Relaxed structures: In2Ga2Se3Te

The amount of P in In2Ga2Se3Te was varied, by putting it in place of one Se atom (site 3 of 3) in cells of 32 and 16 atoms. In each cell the atoms and the lattice relaxed.

P substituting for Se (site 3 of 3) in In2Ga2Se3Te (P3m1), 8.33% P, spin-polarized, relaxed in PBE+D3(BJ) (VASP):
{"group": "P3m1", "cell": {"a": 7.948, "c": 16.178}, "sites": [["Ga", "1b", "1/3", "2/3", 0.0931], ["Ga", "1c", "2/3", "1/3", 0.4094], ["Ga", "3d", 0.1663, 0.3325, 0.4123], ["Ga", "3d", 0.3329, 0.1664, 0.0939], ["In", "1b", "1/3", "2/3", 0.9308], ["In", "1c", "2/3", "1/3", 0.572], ["In", "3d", 0.1562, 0.3124, 0.5753], ["In", "3d", 0.3328, 0.1664, 0.932], ["P", "1a", 0, 0, 0.6557], ["Se", "1a", 0, 0, 0.3428], ["Se", "1c", "2/3", "1/3", 0.1609], ["Se", "3d", 0.0007, 0.5003, 0.3436], ["Se", "3d", 0.0022, 0.5011, 0.6498], ["Se", "3d", 0.1668, 0.3337, 0.1609], ["Te", "1c", "2/3", "1/3", 0.8338], ["Te", "3d", 0.1659, 0.3319, 0.8326]]}

P substituting for Se (site 3 of 3) in In2Ga2Se3Te (P3m1), 16.7% P, spin-polarized, relaxed in PBE+D3(BJ) (VASP):
16
Lattice="1.9743 3.4195 0 1.9743 -3.4195 0 0 0 -32.2875" pbc="T T T"
In 1.974 -1.14 -31.352
Te 0 0 -29.732
Se 1.974 1.14 -26.613
In 0 0 -25.272
Ga 0 0 -22.646
Se 1.974 1.14 -21.546
Se 0 0 -18.543
Ga 1.974 -1.14 -17.432
In 1.974 -1.14 -14.808
Te 0 0 -13.159
P 1.974 1.14 -10.623
In 0 0 -9.52
Ga 0 0 -6.86
Se 1.974 1.14 -5.735
Se 0 0 -2.777
Ga 1.974 -1.14 -1.682
